Computed properties of BaAs (P-6m2)

This crystal was derived from BaSb (P-6m2) by replacing Sb by As.

How was it computed?
The geometry is from r2SCAN (our DFT code, 500 eV cutoff) under symmetry constraints. Single-point runs followed with the hybrid HSE06 (PySCF) and RPA@r2SCAN (VASP). Values from PBEsol (our DFT code) follow a separate relaxation.

Computing times, on virtual CPUs of a shared AMD EPYC server
Method | k-points | One run
r2SCAN (our DFT code) | 6×6×4 | 33 s on 1 CPU
r2SCAN (GPAW) | 6×6×4 | not given
PBEsol (our DFT code) | 6×6×4 | 16 s on 1 CPU
r2SCAN+D3(BJ) (GPAW) | 6×6×4 | not given
HSE06 (PySCF) | 3×3×2 | not given
PBE0 (PySCF) | 3×3×2 | not given
RPA@r2SCAN (VASP) | n/a | not given
One run is the wall time to compute the 4-atom cell from scratch, at fixed geometry with those k-points, plus any analysis of its bands, orbitals and charges, which differs between methods. The RPA's time for a cell covers about twenty starts of its program, on the primitive cell and several k-meshes, which count as one run.

The RPA's numerical error is about 5 meV per atom in a crystal with a clear gap and 15 in one without, or at times three times that, so it doesn't resolve smaller differences.

Where are the atoms?
The crystal is hexagonal (P-6m2). Its primitive cell in fractional coordinates:
a, b, c = 5.177, 5.177, 6.302 Å; α, β, γ = 90°, 90°, 120°
As 0.6667 0.3333 0.2066
As 0.6667 0.3333 0.7934
Ba 0 0 0
Ba 0.3333 0.6667 0.5

Ba has 6 As at 3.26 to 3.51 Å.

What is known of its stability?
At 0 K, PBEsol finds no imaginary vibration at the zone centre.

What does the calculation predict?
Property | Method and value
Band gap (eV) | r2SCAN gives 0.51, HSE06 gives 0.86, PBEsol gives 0.16
Formation energy (eV/atom) | r2SCAN gives −1.256, PBEsol gives −1.033, RPA@r2SCAN gives −1.206
Volume per atom (Å³) | r2SCAN gives 36.57, PBEsol gives 34.82
Bulk modulus (GPa) | PBEsol gives 36
Harmonic-mean electron mass (m_e) | r2SCAN gives 0.201
Shear modulus (GPa) | PBEsol gives 17

In r2SCAN the gap is indirect; the valence edge is mainly As p. PBE0 typically makes a semiconductor's gap 0.5 eV too wide. The hybrid PBE0 in the program PySCF disagrees on the band gap, giving 1.60 eV. AK13 in the program VASP disagrees on the band gap, giving 1.16 eV. The cohesive energies that follow leave out zero-point motion and spin-orbit coupling. Auxiliary-field quantum Monte Carlo (AFQMC, in our DFT code with VASP) gives a cohesive energy of 3.62 ± 0.05 eV/atom at the r2SCAN geometry, while PBEsol gives 3.79, r2SCAN gives 3.71, Hartree-Fock gives 2.00 and the RPA on Hartree-Fock's orbitals gives 3.29.